Relaxed structures: V2W

Films of V2W with (10-10) faces were cut to different thicknesses. Each has the bulk's composition, and bare surfaces. The in-plane lattice was held at the bulk's, and all atoms relaxed.

V2W (P63/mmc), relaxed in r2SCAN+SOC:
{"group": "P6_3/mmc", "cell": {"a": 4.925, "c": 8.047}, "sites": [["V", "2a", 0, 0, 0], ["V", "6h", 0.1698, 0.3396, 0.25], ["W", "4f", "1/3", "2/3", 0.5611]]}

The (10-10) surface of V2W (P63/mmc), 4.2 Å film, relaxed in r2SCAN:
12
Lattice="4.9252 0 0 0 8.0485 0 0 0 15.8827" pbc="T T F"
V 2.463 6.036 6.535
W 0 4.712 6.827
W 0 7.361 6.827
V 1.158 2.012 6.904
V 3.768 2.012 6.904
V 2.463 0 7.941
V 2.463 4.024 7.941
V 1.158 6.036 8.979
V 3.768 6.036 8.979
W 0 0.687 9.056
W 0 3.337 9.056
V 2.463 2.012 9.348

The (10-10) surface of V2W (P63/mmc), 4.2 Å film, relaxed in PBEsol:
12
Lattice="4.899 0 0 0 7.995 0 0 0 15.8827" pbc="T T F"
V 2.449 5.996 6.562
W 0 4.683 6.832
W 0 7.309 6.832
V 1.163 1.999 6.907
V 3.736 1.999 6.907
V 2.449 0 7.941
V 2.449 3.998 7.941
V 1.163 5.996 8.976
V 3.736 5.996 8.976
W 0 0.686 9.051
W 0 3.312 9.051
V 2.449 1.999 9.321

The (10-10) surface of V2W (P63/mmc), 4.2 Å film, relaxed in r2SCAN+SOC:
12
Lattice="4.9244 0 0 0 8.047 0 0 0 15.8827" pbc="T T F"
V 2.462 6.035 6.559
W 0 4.697 6.831
W 0 7.374 6.831
V 1.158 2.012 6.899
V 3.766 2.012 6.899
V 2.462 0 7.941
V 2.462 4.023 7.941
V 1.158 6.035 8.984
V 3.766 6.035 8.984
W 0 0.673 9.052
W 0 3.35 9.052
V 2.462 2.012 9.324

The (10-10) surface of V2W (P63/mmc), 8.5 Å film, relaxed in r2SCAN:
24
Lattice="4.9252 0 0 0 8.0485 0 0 0 20.1253" pbc="T T F"
V 2.463 6.036 6.411
W 0 4.664 6.814
W 0 7.408 6.814
V 1.04 2.012 7.087
V 3.885 2.012 7.087
V 2.463 4.032 7.789
V 2.463 8.041 7.789
V 1.239 6.036 8.776
V 3.686 6.036 8.776
V 2.463 2.012 9.251
W 0 0.484 9.379
W 0 3.54 9.379
W 2.463 4.509 10.746
W 2.463 7.564 10.746
V 0 6.036 10.875
V 1.224 2.012 11.349
V 3.702 2.012 11.349
V 0 0.008 12.336
V 0 4.017 12.336
V 1.422 6.036 13.038
V 3.503 6.036 13.038
W 2.463 0.64 13.312
W 2.463 3.384 13.312
V 0 2.012 13.714

The (10-10) surface of V2W (P63/mmc), 8.5 Å film, relaxed in PBEsol:
24
Lattice="4.899 0 0 0 7.995 0 0 0 20.1253" pbc="T T F"
V 2.449 5.996 6.443
W 0 4.627 6.833
W 0 7.366 6.833
V 1.043 1.999 7.114
V 3.856 1.999 7.114
V 2.449 4.01 7.801
V 2.449 7.983 7.801
V 1.233 5.996 8.789
V 3.666 5.996 8.789
V 2.449 1.999 9.26
W 0 0.481 9.382
W 0 3.517 9.382
W 2.449 4.478 10.743
W 2.449 7.514 10.743
V 0 5.996 10.866
V 1.216 1.999 11.336
V 3.683 1.999 11.336
V 0 0.012 12.324
V 0 3.985 12.324
V 1.407 5.996 13.012
V 3.492 5.996 13.012
W 2.449 0.629 13.292
W 2.449 3.368 13.292
V 0 1.999 13.683

The (10-10) surface of V2W (P63/mmc), 8.5 Å film, relaxed in r2SCAN+SOC:
24
Lattice="4.9244 0 0 0 8.047 0 0 0 20.1253" pbc="T T F"
V 2.462 6.035 6.416
W 0 4.661 6.815
W 0 7.41 6.815
V 1.038 2.012 7.084
V 3.886 2.012 7.084
V 2.462 4.032 7.789
V 2.462 8.039 7.789
V 1.239 6.035 8.777
V 3.686 6.035 8.777
V 2.462 2.012 9.25
W 0 0.484 9.378
W 0 3.539 9.378
W 2.462 4.508 10.748
W 2.462 7.563 10.748
V 0 6.035 10.875
V 1.224 2.012 11.348
V 3.701 2.012 11.348
V 0 0.008 12.337
V 0 4.015 12.337
V 1.424 6.035 13.041
V 3.5 6.035 13.041
W 2.462 0.637 13.311
W 2.462 3.386 13.311
V 0 2.012 13.709

The (10-10) surface of V2W (P63/mmc), 12.7 Å film, relaxed in r2SCAN:
36
Lattice="4.9252 0 0 0 8.0485 0 0 0 24.3679" pbc="T T F"
V 2.463 6.036 6.394
W 0 4.65 6.796
W 0 7.423 6.796
V 1.055 2.012 7.068
V 3.87 2.012 7.068
V 2.463 0.006 7.794
V 2.463 4.018 7.794
V 1.239 6.036 8.745
V 3.686 6.036 8.745
V 2.463 2.012 9.295
W 0 0.504 9.357
W 0 3.521 9.357
W 2.463 4.498 10.754
V 0 6.036 10.787
W 2.463 7.575 10.754
V 1.263 2.012 11.441
V 3.662 2.012 11.441
V 0 0 12.184
V 0 4.024 12.184
V 1.263 6.036 12.927
V 3.662 6.036 12.927
W 2.463 0.474 13.614
V 0 2.012 13.581
W 2.463 3.55 13.614
W 0 4.528 15.011
W 0 7.545 15.011
V 2.463 6.036 15.073
V 1.239 2.012 15.623
V 3.686 2.012 15.623
V 2.463 4.03 16.574
V 2.463 8.043 16.574
V 1.055 6.036 17.3
V 3.87 6.036 17.3
W 0 0.625 17.572
W 0 3.399 17.572
V 2.463 2.012 17.974

The (10-10) surface of V2W (P63/mmc), 12.7 Å film, relaxed in PBEsol:
36
Lattice="4.899 0 0 0 7.995 0 0 0 24.3679" pbc="T T F"
V 2.449 5.996 6.438
W 0 4.611 6.83
W 0 7.382 6.83
V 1.052 1.999 7.103
V 3.847 1.999 7.103
V 2.449 0.004 7.812
V 2.449 3.994 7.812
V 1.235 5.996 8.769
V 3.664 5.996 8.769
V 2.449 1.999 9.311
W 0 0.5 9.374
W 0 3.497 9.374
W 2.449 4.464 10.76
V 0 5.996 10.793
W 2.449 7.529 10.76
V 1.258 1.999 11.444
V 3.641 1.999 11.444
V 0 0 12.184
V 0 3.998 12.184
V 1.258 5.996 12.924
V 3.641 5.996 12.924
W 2.449 0.466 13.608
V 0 1.999 13.575
W 2.449 3.531 13.608
W 0 4.498 14.994
W 0 7.495 14.994
V 2.449 5.996 15.056
V 1.235 1.999 15.598
V 3.664 1.999 15.598
V 2.449 4.001 16.555
V 2.449 7.991 16.555
V 1.052 5.996 17.265
V 3.847 5.996 17.265
W 0 0.613 17.538
W 0 3.384 17.538
V 2.449 1.999 17.93

The (10-10) surface of V2W (P63/mmc), 12.7 Å film, relaxed in r2SCAN+SOC:
36
Lattice="4.9244 0 0 0 8.047 0 0 0 24.3679" pbc="T T F"
V 2.462 6.035 6.398
W 0 4.644 6.797
W 0 7.426 6.797
V 1.057 2.012 7.066
V 3.867 2.012 7.066
V 2.462 0.006 7.795
V 2.462 4.018 7.795
V 1.239 6.035 8.744
V 3.685 6.035 8.744
V 2.462 2.012 9.294
W 0 0.504 9.356
W 0 3.519 9.356
W 2.462 4.497 10.754
V 0 6.035 10.785
W 2.462 7.574 10.754
V 1.263 2.012 11.441
V 3.662 2.012 11.441
V 0 0 12.184
V 0 4.023 12.184
V 1.263 6.035 12.926
V 3.662 6.035 12.926
W 2.462 0.473 13.614
V 0 2.012 13.582
W 2.462 3.55 13.614
W 0 4.528 15.011
W 0 7.543 15.011
V 2.462 6.035 15.073
V 1.239 2.012 15.623
V 3.685 2.012 15.623
V 2.462 4.029 16.573
V 2.462 8.041 16.573
V 1.057 6.035 17.301
V 3.867 6.035 17.301
W 0 0.621 17.571
W 0 3.403 17.571
V 2.462 2.012 17.97
